Computed properties of Pd4Cu5Sn3 (P3m1)

Pd4Cu5Sn3 was built from Ni4Cu5Sn3 (P3m1; itself made from Cu3Sn by substitution) by replacing Ni by Pd.

PBEsol: plane-wave DFT (GPAW), gave the structure
PET-OMat-S: machine-learned potential, relaxed for itself
LDA: plane-wave DFT (VASP), relaxed for itself

Computing times, on virtual CPUs of a shared server
Method | k-points | One run
PBEsol (GPAW) | 9×9×3 | 2.1 min on 8 CPUs
LDA (VASP) | 9×9×3 | not given
r2SCAN (VASP) | 9×9×3 | not given
PET-OMat-S | n/a | under 1 s on 1 CPU
One run is the wall time to compute the 12-atom cell from scratch, at fixed geometry with those k-points, plus any analysis of its bands, orbitals and charges, which differs between methods.

A machine-learned potential finds that this structure, once disturbed, distorts and gains at least 23 meV per atom. The density of states is a broadened average over interpolated bands, and can be 20% or more from the value at the Fermi level itself.

data_Pd4Cu5Sn3
_symmetry_space_group_name_H-M 'P3m1'
_symmetry_Int_Tables_number 156
_cell_length_a 4.375
_cell_length_b 4.375
_cell_length_c 10.704
_cell_angle_alpha 90
_cell_angle_beta 90
_cell_angle_gamma 120
loop_
_atom_site_label
_atom_site_fract_x
_atom_site_fract_y
_atom_site_fract_z
Pd1 0.6667 0.3333 0.9149
Pd2 0.6667 0.3333 0.4149
Pd3 0.3333 0.6667 0.5835
Pd4 0 0 0.2514
Cu1 0.3333 0.6667 0.8321
Cu2 0 0 0.7545
Cu3 0 0 0.5078
Cu4 0.6667 0.3333 0.1609
Cu5 0.3333 0.6667 0.0801
Sn1 0 0 0.0022
Sn2 0.6667 0.3333 0.6671
Sn3 0.3333 0.6667 0.3307

At 0 K, PET-OMat-S finds almost no stiffness against one strain.

Property | Method and value
Formation energy (eV/atom) | PBEsol gives −0.270, PET-OMat-S gives −0.246, LDA gives −0.252
Volume per atom (Å³) | PBEsol gives 14.79, PET-OMat-S gives 15.45, LDA gives 14.39
Density of states within 0.4 eV of E_F (states/eV per atom) | PBEsol gives 0.34, LDA gives 0.33

It has no band gap in PBEsol.